Relaxed structures: La2Pd5Si2

One point defect at a time was put into La2Pd5Si2: Pd vacancy (12-fold site); La vacancy (12-fold site); Pd-on-La antisite (12-fold site). The perfect cell has 36 atoms. Its lattice was held, and the atoms relaxed.

La2Pd5Si2 (P4/mmm), relaxed in r2SCAN:
{"group": "P4/mmm", "cell": {"a": 4.321, "c": 8.923}, "sites": [["La", "1c", 0.5, 0.5, 0], ["La", "1d", 0.5, 0.5, 0.5], ["Pd", "1a", 0, 0, 0], ["Pd", "4i", 0, 0.5, 0.232], ["Si", "2g", 0, 0, 0.3626]]}

La2Pd5Si2 (P4/mmm), relaxed in PBEsol:
{"group": "P4/mmm", "cell": {"a": 4.259, "c": 8.902}, "sites": [["La", "1a", 0, 0, 0], ["La", "1b", 0, 0, 0.5], ["Pd", "1c", 0.5, 0.5, 0], ["Pd", "4i", 0, 0.5, 0.2307], ["Si", "2h", 0.5, 0.5, 0.3636]]}

A neutral Pd vacancy (12-fold site) in La2Pd5Si2 (P4/mmm), 36-atom cell, relaxed in r2SCAN:
{"group": "Imm2", "cell": {"a": 8.641, "b": 8.641, "c": 17.846}, "sites": [["La", "4c", 0.237, 0, 0.2597], ["La", "4c", 0.2441, 0, 0.498], ["La", "4c", 0.2465, 0.5, 0.5], ["La", "4c", 0.2472, 0, 0.7456], ["Pd", "2a", 0, 0, 0.1357], ["Pd", "2a", 0, 0, 0.6313], ["Pd", "2a", 0, 0, 0.8648], ["Pd", "2b", 0, 0.5, 0.1304], ["Pd", "2b", 0, 0.5, 0.3641], ["Pd", "2b", 0, 0.5, 0.6405], ["Pd", "2b", 0, 0.5, 0.8673], ["Pd", "4d", 0, 0.2533, 0.7508], ["Pd", "4d", 0, 0.2571, 0.2489], ["Pd", "8e", 0.249, 0.2393, 0.8663], ["Pd", "8e", 0.2499, 0.2589, 0.6341], ["Si", "4d", 0, 0.2441, 0.4278], ["Si", "4d", 0, 0.2496, 0.0687], ["Si", "4d", 0, 0.2503, 0.9312], ["Si", "4d", 0, 0.2535, 0.5688]]}

A neutral Pd vacancy (12-fold site) in La2Pd5Si2 (P4/mmm), 36-atom cell, relaxed in PBEsol:
{"group": "Imm2", "cell": {"a": 8.517, "b": 8.517, "c": 17.803}, "sites": [["La", "4c", 0.2369, 0, 0.2599], ["La", "4c", 0.2452, 0, 0.4985], ["La", "4c", 0.2465, 0.5, 0.4995], ["La", "4c", 0.2473, 0, 0.7456], ["Pd", "2a", 0, 0, 0.1364], ["Pd", "2a", 0, 0, 0.632], ["Pd", "2a", 0, 0, 0.8639], ["Pd", "2b", 0, 0.5, 0.1314], ["Pd", "2b", 0, 0.5, 0.3638], ["Pd", "2b", 0, 0.5, 0.6407], ["Pd", "2b", 0, 0.5, 0.8669], ["Pd", "4d", 0, 0.2533, 0.7507], ["Pd", "4d", 0, 0.2572, 0.249], ["Pd", "8e", 0.2487, 0.2387, 0.8657], ["Pd", "8e", 0.2496, 0.259, 0.6348], ["Si", "4d", 0, 0.2406, 0.4274], ["Si", "4d", 0, 0.2495, 0.0685], ["Si", "4d", 0, 0.2501, 0.9318], ["Si", "4d", 0, 0.2536, 0.5679]]}

A neutral La vacancy (12-fold site) in La2Pd5Si2 (P4/mmm), 36-atom cell, relaxed in r2SCAN:
{"group": "I4/mmm", "cell": {"a": 8.641, "c": 17.846}, "sites": [["La", "2b", 0, 0, 0.5], ["La", "4c", 0, 0.5, 0], ["La", "4d", 0, 0.5, 0.25], ["La", "4e", 0, 0, 0.248], ["Pd", "8h", 0.2467, 0.2467, 0], ["Pd", "16n", 0, 0.2381, 0.1123], ["Pd", "16n", 0, 0.25, 0.383], ["Si", "16m", 0.2484, 0.2484, 0.1791]]}

A neutral La vacancy (12-fold site) in La2Pd5Si2 (P4/mmm), 36-atom cell, relaxed in PBEsol:
{"group": "I4/mmm", "cell": {"a": 8.517, "c": 17.803}, "sites": [["La", "2b", 0, 0, 0.5], ["La", "4c", 0, 0.5, 0], ["La", "4d", 0, 0.5, 0.25], ["La", "4e", 0, 0, 0.2484], ["Pd", "8h", 0.247, 0.247, 0], ["Pd", "16n", 0, 0.2385, 0.1116], ["Pd", "16n", 0, 0.2507, 0.3838], ["Si", "16m", 0.2483, 0.2483, 0.1799]]}

A neutral Pd-on-La antisite (12-fold site) in La2Pd5Si2 (P4/mmm), 36-atom cell, relaxed in r2SCAN:
{"group": "I4/mmm", "cell": {"a": 8.641, "c": 17.846}, "sites": [["La", "2b", 0, 0, 0.5], ["La", "4c", 0, 0.5, 0], ["La", "4d", 0, 0.5, 0.25], ["La", "4e", 0, 0, 0.2488], ["Pd", "2a", 0, 0, 0], ["Pd", "8h", 0.2441, 0.2441, 0], ["Pd", "16n", 0, 0.2368, 0.1123], ["Pd", "16n", 0, 0.2495, 0.3834], ["Si", "16m", 0.2484, 0.2484, 0.1794]]}

A neutral Pd-on-La antisite (12-fold site) in La2Pd5Si2 (P4/mmm), 36-atom cell, relaxed in PBEsol:
{"group": "I4/mmm", "cell": {"a": 8.517, "c": 17.803}, "sites": [["La", "2b", 0, 0, 0.5], ["La", "4c", 0, 0.5, 0], ["La", "4d", 0, 0.5, 0.25], ["La", "4e", 0, 0, 0.2495], ["Pd", "2a", 0, 0, 0], ["Pd", "8h", 0.2445, 0.2445, 0], ["Pd", "16n", 0, 0.2373, 0.1118], ["Pd", "16n", 0, 0.2503, 0.3842], ["Si", "16m", 0.2483, 0.2483, 0.1801]]}
